Relaxed structures from a DFT study of S on C's site in SiC (F-43m)

They can include metastable forms and reference structures, such as a clean host or a free molecule. Learned potentials proposed many of the starting structures, and made any amorphous part.

A periodic cell (C35SSi36, charge +2), relaxed in r2SCAN:
72
Lattice="0 -4.3567 8.7134 8.7134 0 4.3567 -4.3567 8.7134 0" pbc="T T T"
S 1.089 1.09 1.089
C -1.113 3.295 1.083
Si -2.208 4.384 2.187
Si 0.024 6.508 2.182
Si 2.349 -0.168 2.348
Si -0.169 2.352 2.348
C 1.082 -1.11 3.293
C -1.111 1.088 3.294
C 3.293 1.097 3.29
C 1.095 3.293 3.289
C -1.091 5.446 3.272
C 3.266 5.441 3.264
C 1.09 7.62 3.266
Si 2.16 6.508 4.35
Si 0.002 0.007 4.376
Si 4.386 -0.002 4.381
Si 2.18 2.185 4.371
Si 6.519 2.181 4.359
Si -0.007 4.377 4.386
Si 4.354 4.355 4.355
Si -2.175 6.513 4.386
C 3.272 -1.087 5.447
C 1.086 1.102 5.44
C 3.269 3.27 5.445
C 5.434 5.453 5.443
C 5.454 1.097 5.455
C -1.093 3.27 5.452
C -3.274 5.437 5.453
C 1.093 5.441 5.451
C 3.242 7.604 5.453
Si -0.001 -2.178 6.519
Si 2.187 0.032 6.51
Si 6.525 0.008 6.537
Si -0.002 2.184 6.539
Si 4.357 2.188 6.536
Si -2.185 4.357 6.525
Si 2.183 4.354 6.539
Si 0.029 6.544 6.516
Si 4.352 6.522 6.537
C 1.083 -1.064 7.598
C 5.452 -1.086 7.623
C -1.089 1.09 7.624
C 3.272 1.094 7.62
C -3.265 3.242 7.603
C 1.088 3.267 7.622
C 5.442 3.272 7.628
C -1.069 5.441 7.6
C 3.265 5.447 7.626
Si 2.347 -2.008 8.543
Si 6.539 -2.174 8.71
Si 0.002 0.018 8.712
Si 4.383 0.026 8.702
Si -2.182 2.161 8.715
Si 2.18 2.18 8.706
Si 6.511 2.191 8.74
Si 0.015 4.357 8.709
Si 4.349 4.357 8.713
C 5.44 -3.264 9.79
C 3.295 -1.067 9.805
C 7.624 -1.087 9.803
C 1.099 1.082 9.796
C 5.45 1.085 9.806
C -1.067 3.243 9.796
C 3.264 3.264 9.799
Si 4.377 -2.178 10.888
Si 2.181 0.012 10.885
Si 6.538 -0.001 10.895
Si 4.346 2.153 10.867
Si 2.154 4.35 10.862
C 7.598 -3.261 11.957
C 5.447 -1.088 11.98
Si 4.186 4.189 12.901

A periodic cell (C35SSi36), relaxed in r2SCAN:
72
Lattice="0 -4.3567 8.7134 8.7134 0 4.3567 -4.3567 8.7134 0" pbc="T T T"
S 1.088 1.077 1.085
C -1.121 3.289 1.072
Si -2.205 4.368 2.188
Si 0.01 6.512 2.185
Si 2.371 -0.203 2.376
Si -0.184 2.365 2.357
C 1.069 -1.121 3.292
C -1.116 1.081 3.288
C 3.293 1.1 3.288
C 1.098 3.29 3.285
C -1.097 5.438 3.266
C 3.26 5.434 3.26
C 1.085 7.613 3.26
Si 6.519 2.183 4.345
Si 4.345 4.345 4.344
Si 2.159 6.512 4.337
Si -0.008 -0.004 4.358
Si 4.372 -0.015 4.364
Si 2.18 2.19 4.356
Si -0.016 4.362 4.369
Si -2.175 6.518 4.371
C 3.266 -1.093 5.444
C 1.083 1.098 5.431
C 5.449 1.089 5.449
C -1.097 3.263 5.448
C 3.265 3.265 5.443
C 1.085 5.438 5.445
C 5.43 5.45 5.439
C -3.276 5.432 5.45
C 3.235 7.595 5.453
Si -0.01 -2.177 6.522
Si 4.374 -2.168 6.521
Si 2.184 0.018 6.514
Si 6.527 -0.003 6.54
Si -0.01 2.183 6.538
Si 4.352 2.187 6.536
Si -2.184 4.344 6.531
Si 2.178 4.346 6.539
Si 4.344 6.527 6.54
C 1.07 -1.068 7.588
C 5.447 -1.091 7.617
C -1.095 1.084 7.617
C 3.265 1.091 7.614
C -3.267 3.232 7.595
C 1.083 3.261 7.616
C 5.434 3.266 7.622
C -1.075 5.432 7.593
C 3.26 5.44 7.621
Si 2.352 -1.993 8.519
Si 6.534 -2.175 8.699
Si -0.009 0.003 8.699
Si 4.37 0.013 8.69
Si -2.183 2.166 8.701
Si 2.174 2.179 8.695
Si 6.511 2.193 8.725
Si -0.001 4.345 8.695
Si 4.342 4.348 8.704
C 5.432 -3.27 9.784
C 3.291 -1.071 9.802
C 7.618 -1.093 9.795
C 1.091 1.076 9.792
C 5.443 1.082 9.799
C -1.07 3.234 9.783
C 3.257 3.258 9.79
Si 4.365 -2.174 10.889
Si 2.18 -0.002 10.888
Si 6.535 -0.011 10.893
Si 4.337 2.157 10.87
Si 2.152 4.338 10.866
C 7.589 -3.262 11.947
C 5.442 -1.092 11.975
Si 4.159 4.159 12.872

A periodic cell (C35SSi36, charge +1, atomic moments summing to 0.2 μB), relaxed in r2SCAN:
72
Lattice="0 -4.3567 8.7134 8.7134 0 4.3567 -4.3567 8.7134 0" pbc="T T T"
S 1.092 1.084 1.087
C -1.12 3.296 1.077
Si -2.209 4.378 2.188
Si 0.017 6.511 2.182
Si 2.358 -0.183 2.359
Si -0.177 2.36 2.355
C 1.075 -1.115 3.293
C -1.114 1.084 3.294
C 3.292 1.099 3.287
C 1.097 3.292 3.287
C -1.093 5.442 3.269
C 3.263 5.438 3.261
C 1.087 7.617 3.261
Si 6.517 2.181 4.349
Si 4.349 4.35 4.348
Si 2.158 6.51 4.342
Si -0.003 0.001 4.368
Si 4.379 -0.007 4.371
Si 2.18 2.188 4.362
Si -0.012 4.369 4.377
Si -2.175 6.517 4.378
C 3.27 -1.089 5.444
C 1.085 1.101 5.434
C -1.095 3.265 5.449
C 3.267 3.267 5.442
C 1.089 5.439 5.447
C 5.431 5.452 5.438
C 5.449 1.093 5.452
C -3.275 5.434 5.45
C 3.236 7.596 5.451
Si -0.005 -2.178 6.519
Si 2.186 0.025 6.51
Si 6.525 0.002 6.538
Si -0.004 2.184 6.537
Si 4.353 2.187 6.536
Si 2.181 4.349 6.538
Si -2.185 4.35 6.527
Si 0.023 6.545 6.517
Si 4.348 6.524 6.537
C 1.08 -1.065 7.591
C 5.449 -1.089 7.62
C -1.092 1.089 7.617
C 3.268 1.091 7.617
C -3.266 3.235 7.595
C 1.087 3.264 7.618
C 5.436 3.27 7.626
C -1.072 5.436 7.595
C 3.263 5.444 7.622
Si 2.35 -2.002 8.532
Si 6.537 -2.175 8.704
Si -0.003 0.013 8.704
Si 4.376 0.019 8.696
Si -2.183 2.164 8.706
Si 2.177 2.179 8.7
Si 6.51 2.192 8.732
Si 0.007 4.351 8.699
Si 4.344 4.353 8.708
C 5.435 -3.266 9.786
C 3.292 -1.07 9.804
C 7.62 -1.091 9.798
C 1.096 1.079 9.793
C 5.446 1.084 9.803
C -1.068 3.24 9.786
C 3.259 3.261 9.794
Si 4.37 -2.176 10.888
Si 2.18 0.004 10.887
Si 6.537 -0.006 10.894
Si 4.34 2.155 10.867
Si 2.151 4.344 10.862
C 7.59 -3.264 11.947
C 5.442 -1.09 11.975
Si 4.171 4.172 12.882

A periodic cell (C71SSi72, charge +2), relaxed in r2SCAN:
144
Lattice="-8.7134 -6.535 6.535 -8.7134 -6.535 -6.535 8.7134 -6.535 6.535" pbc="T T T"
Si -6.366 -6.705 -4.187
C -7.629 -7.647 -3.245
C -5.423 -5.442 -3.245
Si -10.885 -8.71 -2.181
Si -8.712 -6.534 -2.155
Si -6.528 -8.743 -2.149
Si -4.329 -6.545 -2.15
C -11.975 -9.799 -1.092
C -7.627 -9.812 -1.08
C -3.267 -9.802 -1.09
C -9.801 -7.624 -1.088
C -5.445 -7.627 -1.085
C -3.261 -5.443 -1.081
Si -8.713 -13.066 0.005
Si -10.885 -10.89 -0.002
Si -6.535 -10.897 0.004
Si -2.199 -10.891 0.001
Si -8.714 -8.717 0.004
Si -4.358 -8.716 0.004
Si 0.001 -8.691 0.001
Si -6.535 -6.538 0.006
Si -2.174 -6.532 0.004
Si -4.361 -4.36 0.004
Si -2.206 -2.207 -0.009
C -9.804 -14.158 1.09
C -5.443 -14.158 1.091
C -11.978 -11.982 1.088
C -7.624 -11.981 1.089
C -3.269 -11.981 1.09
S 1.089 -11.981 1.089
C -9.805 -9.803 1.089
C -5.444 -9.804 1.089
C -1.111 -9.779 1.086
C -7.625 -7.626 1.089
C -3.275 -7.617 1.087
C 1.09 -7.621 1.09
C -5.449 -5.446 1.09
C -1.086 -5.446 1.09
C -3.273 -3.276 1.093
C 1.089 -3.271 1.09
C -1.112 -1.111 1.093
Si -10.885 -13.072 2.181
Si -6.535 -13.065 2.174
Si -2.199 -13.069 2.179
Si -13.047 -10.892 2.178
Si -8.714 -10.897 2.173
Si -4.364 -10.89 2.18
Si -10.89 -8.715 2.175
Si -6.535 -8.716 2.173
Si -2.207 -8.685 2.188
Si 2.178 -8.693 2.177
Si -8.713 -6.538 2.172
Si -4.361 -6.532 2.177
Si 0 -6.529 2.182
Si -2.173 -4.36 2.176
Si 2.178 -4.362 2.182
Si -0.001 -2.2 2.179
Si -0.169 -10.722 2.348
C -11.975 -14.162 3.271
C -3.266 -14.159 3.269
C -7.628 -14.149 3.26
C -9.805 -11.98 3.267
C -5.444 -11.981 3.267
C -1.111 -11.984 3.291
C -11.982 -9.801 3.268
C -7.621 -9.811 3.258
C -3.274 -9.8 3.271
C 1.094 -9.78 3.29
C -9.804 -7.626 3.263
C -5.448 -7.624 3.267
C -1.09 -7.621 3.27
C 3.267 -7.623 3.267
C -3.26 -5.449 3.261
C 1.09 -5.446 3.27
C -1.088 -3.269 3.269
C 3.27 -3.271 3.27
Si -6.528 -15.218 4.327
Si -8.721 -8.743 4.327
Si -6.536 -6.535 4.336
Si -4.328 -4.347 4.329
Si -10.886 -15.251 4.36
Si -8.714 -13.064 4.354
Si -4.358 -13.066 4.355
Si -10.891 -10.895 4.355
Si -6.536 -10.896 4.354
Si -2.207 -10.881 4.385
Si 2.179 -10.891 4.379
Si -4.363 -8.711 4.359
Si -0.006 -8.684 4.387
Si 4.351 -8.716 4.354
Si -2.176 -6.532 4.359
Si 2.179 -6.531 4.36
Si 0.001 -4.362 4.36
Si 4.356 -4.36 4.359
C -7.628 -16.314 5.423
C -9.802 -14.157 5.447
C -5.444 -14.155 5.444
C -7.625 -11.98 5.445
C 1.09 -11.98 5.45
C -9.805 -9.806 5.444
C -5.447 -9.804 5.445
C -1.09 -9.8 5.45
C 3.268 -9.802 5.448
C -7.621 -7.648 5.424
C -3.268 -7.626 5.445
C 5.441 -7.627 5.443
C -5.424 -5.449 5.423
C -1.09 -5.447 5.447
C 3.27 -5.446 5.447
C -3.274 -11.983 5.454
C 1.094 -7.616 5.456
Si -6.366 -17.257 6.365
Si -8.882 -6.704 6.366
Si -4.328 -15.22 6.525
Si -6.535 -13.063 6.532
Si -2.173 -13.066 6.538
Si -8.714 -10.897 6.532
Si -4.361 -10.894 6.538
Si 0.001 -10.888 6.542
Si -6.536 -8.736 6.536
Si -2.176 -8.711 6.539
Si 2.179 -8.71 6.541
Si -4.335 -6.535 6.534
Si 4.351 -6.537 6.534
C -5.422 -16.315 7.627
C -3.261 -14.15 7.627
C -5.449 -11.98 7.624
C -1.086 -11.98 7.624
C -3.261 -9.809 7.622
C 1.09 -9.801 7.625
C -5.423 -7.647 7.62
Si -4.362 -13.066 8.71
Si -2.173 -10.894 8.71
Si 2.179 -10.888 8.708
Si -4.328 -8.741 8.723
Si 0.001 -8.71 8.709
Si 4.356 -8.711 8.71
C -3.274 -11.978 9.794
C 1.09 -11.981 9.8
C -1.088 -9.802 9.802
C 3.27 -9.8 9.8
Si -2.206 -13.079 10.863
Si 0.001 -10.892 10.87
C -1.112 -11.977 11.958

A periodic cell (C71SSi72), relaxed in r2SCAN:
144
Lattice="-8.7134 -6.535 6.535 -8.7134 -6.535 -6.535 8.7134 -6.535 6.535" pbc="T T T"
Si -6.355 -6.717 -4.182
C -7.629 -7.65 -3.243
C -5.42 -5.442 -3.245
Si -10.883 -8.71 -2.184
Si -6.526 -8.742 -2.151
Si -8.716 -6.536 -2.163
Si -4.332 -6.547 -2.151
C -5.442 -11.982 -1.085
C -11.973 -9.797 -1.095
C -7.628 -9.814 -1.083
C -3.269 -9.802 -1.091
C -9.801 -7.624 -1.088
C -5.446 -7.628 -1.082
C -3.262 -5.443 -1.084
Si -8.714 -13.068 0.004
Si -10.887 -10.888 -0.004
Si -6.534 -10.896 0.004
Si -2.195 -10.888 -0.002
Si -8.715 -8.719 0.001
Si -4.359 -8.716 0.005
Si -0.002 -8.696 -0.002
Si -6.536 -6.537 0.004
Si -2.175 -6.529 0.004
Si -4.363 -4.362 0.002
Si -2.205 -2.206 -0.012
C -11.979 -11.981 1.088
C -7.625 -11.981 1.089
C -3.269 -11.98 1.088
S 1.089 -11.981 1.088
C -9.805 -9.805 1.088
C -5.445 -9.804 1.088
C -1.116 -9.775 1.082
C -7.625 -7.629 1.087
C -3.276 -7.614 1.088
C 1.09 -7.622 1.087
C -5.452 -5.446 1.089
C -1.084 -5.448 1.09
C -3.274 -3.279 1.09
C 1.089 -3.269 1.089
C -1.116 -1.115 1.095
Si -10.887 -13.075 2.179
Si -6.534 -13.067 2.173
Si -2.196 -13.073 2.178
Si -13.053 -10.888 2.177
Si -8.715 -10.895 2.173
Si -4.363 -10.888 2.18
Si -10.891 -8.716 2.172
Si -6.534 -8.717 2.174
Si -2.207 -8.687 2.19
Si 2.18 -8.696 2.178
Si -8.711 -6.538 2.173
Si -4.364 -6.529 2.176
Si 0.001 -6.529 2.182
Si -2.172 -4.363 2.175
Si 2.178 -4.364 2.181
Si -0.002 -2.194 2.178
Si -0.18 -10.71 2.352
C -11.974 -14.164 3.273
C -3.269 -14.16 3.268
C -7.628 -14.148 3.26
C -9.807 -11.98 3.263
C -5.445 -11.981 3.264
C -1.115 -11.984 3.289
C -11.98 -9.802 3.267
C -7.621 -9.813 3.259
C -3.276 -9.799 3.273
C 1.094 -9.777 3.29
C -9.803 -7.628 3.257
C -5.447 -7.625 3.265
C -1.09 -7.62 3.269
C 3.269 -7.622 3.264
C -3.261 -5.449 3.261
C 1.091 -5.448 3.272
C -1.087 -3.27 3.265
C 3.269 -3.274 3.268
Si -6.525 -15.22 4.328
Si -8.723 -8.741 4.328
Si -6.533 -6.537 4.339
Si -4.33 -4.345 4.329
Si -10.884 -15.252 4.361
Si -8.718 -13.064 4.353
Si -4.359 -13.065 4.354
Si -10.89 -10.895 4.355
Si -6.533 -10.896 4.355
Si -2.204 -10.879 4.384
Si 2.18 -10.89 4.372
Si -4.365 -8.71 4.361
Si -0.009 -8.687 4.385
Si 4.35 -8.717 4.352
Si -2.175 -6.532 4.358
Si 2.183 -6.531 4.36
Si -0.003 -4.364 4.358
Si 4.354 -4.362 4.358
C -7.629 -16.312 5.42
C -9.803 -14.156 5.448
C -5.444 -14.152 5.444
C -7.626 -11.98 5.441
C 1.089 -11.981 5.443
C -9.803 -9.809 5.444
C -5.447 -9.804 5.449
C 3.267 -9.804 5.446
C -7.62 -7.649 5.42
C -3.266 -7.625 5.445
C 5.441 -7.629 5.439
C -5.421 -5.449 5.421
C -1.091 -5.448 5.449
C -3.273 -11.984 5.452
C -1.09 -9.8 5.454
C 1.094 -7.616 5.453
Si -6.355 -17.245 6.359
Si -8.894 -6.717 6.359
Si -4.329 -15.221 6.522
Si -6.535 -13.061 6.531
Si -2.171 -13.064 6.536
Si -8.714 -10.899 6.533
Si -4.36 -10.896 6.537
Si 0.003 -10.89 6.539
Si -6.534 -8.729 6.534
Si -2.177 -8.711 6.539
Si 2.181 -8.711 6.537
Si -4.34 -6.538 6.533
Si 4.353 -6.541 6.533
C -5.419 -16.309 7.629
C -3.26 -14.148 7.623
C -5.45 -11.98 7.623
C -1.081 -11.981 7.623
C -3.259 -9.813 7.623
C 1.09 -9.799 7.625
C -5.418 -7.651 7.617
C -1.09 -7.624 7.624
C 3.269 -7.624 7.624
Si -4.361 -13.064 8.709
Si -2.171 -10.898 8.71
Si 2.178 -10.889 8.71
Si -4.329 -8.741 8.724
Si 0 -8.71 8.711
Si 4.356 -8.712 8.708
C -3.273 -11.978 9.795
C 1.089 -11.981 9.803
C -1.088 -9.803 9.8
C 3.27 -9.799 9.796
Si -2.202 -13.082 10.862
Si -0.002 -10.89 10.874
C -1.115 -11.976 11.956

A periodic cell (C71SSi72, charge +1, atomic moments summing to 0.2 μB), relaxed in r2SCAN:
144
Lattice="-8.7134 -6.535 6.535 -8.7134 -6.535 -6.535 8.7134 -6.535 6.535" pbc="T T T"
Si -6.359 -6.713 -4.182
C -7.629 -7.65 -3.242
C -5.42 -5.443 -3.244
Si -10.885 -8.712 -2.182
Si -8.714 -6.535 -2.158
Si -6.527 -8.744 -2.147
Si -4.329 -6.546 -2.148
C -5.442 -11.983 -1.086
C -11.974 -9.799 -1.092
C -7.628 -9.815 -1.08
C -3.269 -9.803 -1.09
C -9.801 -7.625 -1.088
C -5.445 -7.628 -1.083
C -3.261 -5.444 -1.08
Si -8.713 -13.068 0.006
Si -10.886 -10.89 -0.002
Si -6.534 -10.899 0.005
Si -2.198 -10.89 -0.001
Si -8.715 -8.719 0.004
Si -4.358 -8.717 0.005
Si -0.001 -8.694 -0.001
Si -6.536 -6.538 0.005
Si -2.174 -6.532 0.006
Si -4.362 -4.362 0.004
Si 0 -4.364 -0.002
Si -2.206 -2.209 -0.01
C -11.98 -11.982 1.089
C -7.624 -11.982 1.09
C -3.269 -11.98 1.09
S 1.092 -11.983 1.09
C -9.805 -9.805 1.09
C -5.445 -9.805 1.089
C -1.115 -9.777 1.085
C -7.625 -7.628 1.088
C -3.276 -7.615 1.089
C 1.091 -7.623 1.088
C -5.452 -5.447 1.09
C -1.083 -5.449 1.091
C -3.273 -3.28 1.093
C 1.088 -3.27 1.09
C -1.115 -1.115 1.094
Si -10.887 -13.074 2.18
Si -6.533 -13.067 2.174
Si -2.198 -13.072 2.179
Si -13.051 -10.891 2.177
Si -8.715 -10.898 2.174
Si -4.363 -10.889 2.181
Si -10.892 -8.717 2.173
Si -6.535 -8.717 2.175
Si -2.208 -8.685 2.191
Si 2.179 -8.695 2.178
Si -8.712 -6.539 2.173
Si -4.363 -6.531 2.178
Si 0.002 -6.532 2.183
Si -2.172 -4.363 2.177
Si 2.177 -4.364 2.182
Si -0.002 -2.198 2.179
Si -0.175 -10.715 2.352
C -11.976 -14.164 3.272
C -3.267 -14.161 3.268
C -7.628 -14.149 3.259
C -9.807 -11.981 3.266
C -5.445 -11.981 3.266
C -1.114 -11.984 3.291
C -11.982 -9.803 3.268
C -7.621 -9.813 3.259
C -3.275 -9.8 3.273
C 1.094 -9.779 3.291
C -9.803 -7.629 3.26
C -5.448 -7.626 3.268
C -1.09 -7.622 3.272
C 3.268 -7.624 3.266
C -3.261 -5.45 3.261
C 1.091 -5.449 3.272
C -1.087 -3.271 3.268
C 3.268 -3.273 3.27
Si -6.527 -15.218 4.327
Si -8.723 -8.744 4.327
Si -6.535 -6.536 4.338
Si -4.327 -4.346 4.33
Si -10.886 -15.252 4.361
Si -8.716 -13.065 4.354
Si -4.358 -13.066 4.354
Si -10.891 -10.896 4.355
Si -6.534 -10.896 4.355
Si -2.206 -10.88 4.387
Si 2.179 -10.892 4.376
Si -4.364 -8.711 4.362
Si -0.007 -8.687 4.388
Si 4.351 -8.717 4.354
Si -2.176 -6.533 4.36
Si 2.182 -6.533 4.361
Si -0.002 -4.365 4.36
Si 4.355 -4.362 4.358
C -7.628 -16.313 5.421
C -9.803 -14.157 5.447
C -5.444 -14.154 5.444
C -7.625 -11.981 5.443
C 1.09 -11.981 5.446
C -9.803 -9.809 5.444
C -5.447 -9.804 5.448
C 3.268 -9.805 5.447
C -7.62 -7.65 5.421
C -3.268 -7.626 5.447
C 5.442 -7.629 5.441
C -5.422 -5.449 5.422
C -1.091 -5.449 5.45
C -3.274 -11.984 5.454
C -1.09 -9.802 5.454
C 1.094 -7.617 5.456
Si -6.36 -17.25 6.362
Si -8.889 -6.713 6.361
Si -4.328 -15.22 6.524
Si -6.535 -13.063 6.531
Si -2.172 -13.066 6.537
Si -4.361 -10.896 6.538
Si 0.003 -10.89 6.541
Si -6.535 -8.733 6.536
Si -2.177 -8.712 6.539
Si 2.181 -8.713 6.54
Si -4.338 -6.537 6.535
Si 4.354 -6.541 6.534
C -5.42 -16.312 7.628
C -3.26 -14.149 7.625
C -5.451 -11.98 7.624
C -1.083 -11.982 7.624
C -3.26 -9.813 7.622
C 1.09 -9.801 7.626
C -5.42 -7.651 7.62
C -1.091 -7.624 7.625
C 3.27 -7.624 7.625
Si -4.362 -13.066 8.709
Si -2.172 -10.897 8.71
Si 2.178 -10.89 8.711
Si -4.328 -8.743 8.725
Si 0 -8.711 8.711
Si 4.357 -8.713 8.709
C -3.274 -11.979 9.793
C 1.089 -11.983 9.802
C -1.089 -9.803 9.801
C 3.27 -9.8 9.799
Si -2.205 -13.082 10.86
Si -0.001 -10.892 10.872
C -1.115 -11.978 11.956

A periodic cell (C35SSi36, charge +2), relaxed in HSE06:
72
Lattice="0 -4.3567 8.7134 8.7134 0 4.3567 -4.3567 8.7134 0" pbc="T T T"
S 1.089 1.09 1.089
C -1.113 3.295 1.083
Si -2.208 4.384 2.187
Si 0.024 6.508 2.182
Si 2.349 -0.168 2.348
Si -0.169 2.352 2.348
C 1.082 -1.11 3.293
C -1.111 1.088 3.294
C 3.293 1.097 3.29
C 1.095 3.293 3.289
C -1.091 5.446 3.272
C 3.266 5.441 3.264
C 1.09 7.62 3.266
Si 2.16 6.508 4.35
Si 0.002 0.007 4.376
Si 4.386 -0.002 4.381
Si 2.18 2.185 4.371
Si 6.519 2.181 4.359
Si -0.007 4.377 4.386
Si 4.354 4.355 4.355
Si -2.175 6.513 4.386
C 3.272 -1.087 5.447
C 1.086 1.102 5.44
C 3.269 3.27 5.445
C 5.434 5.453 5.443
C 5.454 1.097 5.455
C -1.093 3.27 5.452
C -3.274 5.437 5.453
C 1.093 5.441 5.451
C 3.242 7.604 5.453
Si -0.001 -2.178 6.519
Si 2.187 0.032 6.51
Si 6.525 0.008 6.537
Si -0.002 2.184 6.539
Si 4.357 2.188 6.536
Si -2.185 4.357 6.525
Si 2.183 4.354 6.539
Si 0.029 6.544 6.516
Si 4.352 6.522 6.537
C 1.083 -1.064 7.598
C 5.452 -1.086 7.623
C -1.089 1.09 7.624
C 3.272 1.094 7.62
C -3.265 3.242 7.603
C 1.088 3.267 7.622
C 5.442 3.272 7.628
C -1.069 5.441 7.6
C 3.265 5.447 7.626
Si 2.347 -2.008 8.543
Si 6.539 -2.174 8.71
Si 0.002 0.018 8.712
Si 4.383 0.026 8.702
Si -2.182 2.161 8.715
Si 2.18 2.18 8.706
Si 6.511 2.191 8.74
Si 0.015 4.357 8.709
Si 4.349 4.357 8.713
C 5.44 -3.264 9.79
C 3.295 -1.067 9.805
C 7.624 -1.087 9.803
C 1.099 1.082 9.796
C 5.45 1.085 9.806
C -1.067 3.243 9.796
C 3.264 3.264 9.799
Si 4.377 -2.178 10.888
Si 2.181 0.012 10.885
Si 6.538 -0.001 10.895
Si 4.346 2.153 10.867
Si 2.154 4.35 10.862
C 7.598 -3.261 11.957
C 5.447 -1.088 11.98
Si 4.186 4.189 12.901

A periodic cell (C35SSi36, charge +1, net moment 1 μB), relaxed in HSE06:
72
Lattice="0 -4.3567 8.7134 8.7134 0 4.3567 -4.3567 8.7134 0" pbc="T T T"
S 1.08 1.084 1.085
C -1.116 3.29 1.079
Si -2.205 4.375 2.185
Si 0.018 6.51 2.185
Si -0.174 2.357 2.35
Si 2.357 -0.183 2.36
C 1.078 -1.115 3.291
C -1.113 1.088 3.288
C 3.293 1.096 3.288
C 1.093 3.292 3.287
C -1.094 5.441 3.269
C 3.262 5.437 3.26
C 1.089 7.617 3.263
Si 4.348 4.349 4.348
Si 2.161 6.51 4.343
Si -0.004 0.002 4.365
Si 4.379 -0.01 4.372
Si 2.179 2.187 4.363
Si 6.519 2.183 4.351
Si -0.013 4.37 4.378
Si -2.175 6.516 4.377
C 3.269 -1.09 5.445
C 1.083 1.1 5.435
C 3.265 3.268 5.443
C 1.089 5.441 5.446
C 5.432 5.451 5.44
C 3.241 7.601 5.449
C 5.452 1.093 5.451
C -1.097 3.268 5.45
C -3.275 5.435 5.451
Si -0.006 -2.177 6.519
Si 2.184 0.024 6.511
Si 6.527 0.002 6.537
Si -0.008 2.184 6.538
Si 4.354 2.188 6.534
Si -2.185 4.351 6.529
Si 2.179 4.35 6.539
Si 0.023 6.545 6.518
Si 4.348 6.524 6.537
C 1.077 -1.067 7.593
C 5.451 -1.088 7.618
C -1.094 1.086 7.621
C 3.267 1.094 7.614
C -3.27 3.238 7.598
C 1.084 3.264 7.619
C 5.439 3.269 7.623
C -1.073 5.44 7.597
C 3.264 5.443 7.622
Si 2.346 -2.002 8.531
Si 6.537 -2.175 8.702
Si -0.004 0.01 8.706
Si 4.377 0.021 8.693
Si -2.184 2.165 8.707
Si 2.176 2.179 8.7
Si 6.511 2.192 8.732
Si 0.006 4.351 8.702
Si 4.346 4.351 8.707
C 5.436 -3.267 9.787
C 3.292 -1.069 9.796
C 7.621 -1.09 9.797
C 1.094 1.078 9.795
C 5.446 1.084 9.8
C -1.069 3.239 9.793
C 3.259 3.261 9.792
Si 4.369 -2.175 10.886
Si 2.181 0.002 10.885
Si 6.537 -0.007 10.893
Si 4.341 2.154 10.866
Si 2.154 4.345 10.863
C 7.594 -3.264 11.953
C 5.443 -1.091 11.976
Si 4.175 4.178 12.888

A periodic cell (C35SSi36), relaxed in HSE06:
72
Lattice="0 -4.3567 8.7134 8.7134 0 4.3567 -4.3567 8.7134 0" pbc="T T T"
S 1.088 1.077 1.085
C -1.121 3.289 1.072
Si -2.205 4.368 2.188
Si 0.01 6.512 2.185
Si 2.371 -0.203 2.376
Si -0.184 2.365 2.357
C 1.069 -1.121 3.292
C -1.116 1.081 3.288
C 3.293 1.1 3.288
C 1.098 3.29 3.285
C -1.097 5.438 3.266
C 3.26 5.434 3.26
C 1.085 7.613 3.26
Si 6.519 2.183 4.345
Si 4.345 4.345 4.344
Si 2.159 6.512 4.337
Si -0.008 -0.004 4.358
Si 4.372 -0.015 4.364
Si 2.18 2.19 4.356
Si -0.016 4.362 4.369
Si -2.175 6.518 4.371
C 3.266 -1.093 5.444
C 1.083 1.098 5.431
C 5.449 1.089 5.449
C -1.097 3.263 5.448
C 3.265 3.265 5.443
C 1.085 5.438 5.445
C 5.43 5.45 5.439
C -3.276 5.432 5.45
C 3.235 7.595 5.453
Si -0.01 -2.177 6.522
Si 4.374 -2.168 6.521
Si 2.184 0.018 6.514
Si 6.527 -0.003 6.54
Si -0.01 2.183 6.538
Si 4.352 2.187 6.536
Si -2.184 4.344 6.531
Si 2.178 4.346 6.539
Si 4.344 6.527 6.54
C 1.07 -1.068 7.588
C 5.447 -1.091 7.617
C -1.095 1.084 7.617
C 3.265 1.091 7.614
C -3.267 3.232 7.595
C 1.083 3.261 7.616
C 5.434 3.266 7.622
C -1.075 5.432 7.593
C 3.26 5.44 7.621
Si 2.352 -1.993 8.519
Si 6.534 -2.175 8.699
Si -0.009 0.003 8.699
Si 4.37 0.013 8.69
Si -2.183 2.166 8.701
Si 2.174 2.179 8.695
Si 6.511 2.193 8.725
Si -0.001 4.345 8.695
Si 4.342 4.348 8.704
C 5.432 -3.27 9.784
C 3.291 -1.071 9.802
C 7.618 -1.093 9.795
C 1.091 1.076 9.792
C 5.443 1.082 9.799
C -1.07 3.234 9.783
C 3.257 3.258 9.79
Si 4.365 -2.174 10.889
Si 2.18 -0.002 10.888
Si 6.535 -0.011 10.893
Si 4.337 2.157 10.87
Si 2.152 4.338 10.866
C 7.589 -3.262 11.947
C 5.442 -1.092 11.975
Si 4.159 4.159 12.872
